Cubic MnCoS from first principles

MnCoS was built from MnCoTe (F-43m) by replacing Te by S.

We optimised the atoms and lattice with plane-wave PBEsol in VASP, keeping the symmetry. For comparison we relaxed it with the machine-learned potential SevenNet-l3i5, revTPSS (VASP) and PBE (GPAW).

Computing times, on virtual CPUs of a shared server
Method | k-points | One run
PBEsol (VASP) | 12×12×12 | not given
PBE (GPAW) | 12×12×12 | 1.8 min on 2 CPUs
revTPSS (VASP) | 12×12×12 | not given
SevenNet-l3i5 | n/a | under 1 s on 1 CPU
One run is the wall time to compute the 3-atom cell from scratch, at fixed geometry with those k-points, plus any analysis of its bands, orbitals and charges, which differs between methods.

The density of states is a broadened average over interpolated bands, and can be 20% or more from the value at the Fermi level itself. The formation energy's elemental references include antiferromagnetic fcc Mn and the S8 molecule. The Fermi velocity is from interpolated bands, which at times puts it 10 to 20% too low. Bulk MnCoS was computed with parallel spins. At its relaxed geometry under PBEsol, one antiparallel start ends about 50 meV per magnetic atom higher, and no other order was tried.

The crystal is cubic, F-43m (No. 216), with a = 5.348 Å. Its sites are Mn 4a (0, 0, 0); Co 4d (1/4, 1/4, 3/4); S 4b (0, 0, 1/2).

Property | PBEsol | SevenNet-l3i5 | revTPSS | PBE
Formation energy (eV/atom) | −0.110 | −0.096 | −0.033 | −0.027
Spin moment per atom (μB) | 1.33 | n/a | 1.33 | 1.33
Volume per atom (Å³) | 12.75 | 13.39 | 12.95 | 13.46
Bulk modulus (GPa) | 162 | n/a | n/a | n/a
Density of states at E_F (states/eV per atom) | 0.63 | n/a | 0.65 | 0.71
Shear modulus (GPa) | 19 | n/a | n/a | n/a
Debye temperature from elasticity (K) | 252 | n/a | n/a | n/a
Highest phonon at Γ (cm⁻¹) | 283 | 243 | n/a | n/a
Mean Fermi velocity (10⁵ m/s) | 2.5 | n/a | 2.4 | 2.2

It has no band gap in PBEsol, and the states at the Fermi level are mainly Co d and Mn d.

At 0 K, PBEsol finds no imaginary vibration at the zone centre, though SevenNet-l3i5 finds it unstable, with imaginary vibration at the zone centre (down to 107i cm⁻¹).